Relaxed structures: ScN

A uniaxial stress strained ScN along [0001]. Positive strain is tensile. The atoms and the rest of the lattice relaxed, so that the only stress is the imposed one.

ScN (P63/mmc), -1% uniaxial strain along [0001], relaxed in PBEsol (Quantum ESPRESSO):
{"group": "P6_3/mmc", "cell": {"a": 3.699, "c": 4.408}, "sites": [["N", "2c", "1/3", "2/3", 0.25], ["Sc", "2d", "1/3", "2/3", 0.75]]}

ScN (P63/mmc), -2% uniaxial strain along [0001], relaxed in PBEsol (Quantum ESPRESSO):
{"group": "P6_3/mmc", "cell": {"a": 3.707, "c": 4.364}, "sites": [["N", "2c", "1/3", "2/3", 0.25], ["Sc", "2d", "1/3", "2/3", 0.75]]}

ScN (P63/mmc), -3% uniaxial strain along [0001], relaxed in PBEsol (Quantum ESPRESSO):
{"group": "P6_3/mmc", "cell": {"a": 3.717, "c": 4.319}, "sites": [["N", "2c", "1/3", "2/3", 0.25], ["Sc", "2d", "1/3", "2/3", 0.75]]}

ScN (P63/mmc), -3% uniaxial strain along [0001], other dimensions held, relaxed in PBEsol (Quantum ESPRESSO):
{"group": "P6_3/mmc", "cell": {"a": 3.691, "c": 4.319}, "sites": [["N", "2c", "1/3", "2/3", 0.25], ["Sc", "2d", "1/3", "2/3", 0.75]]}
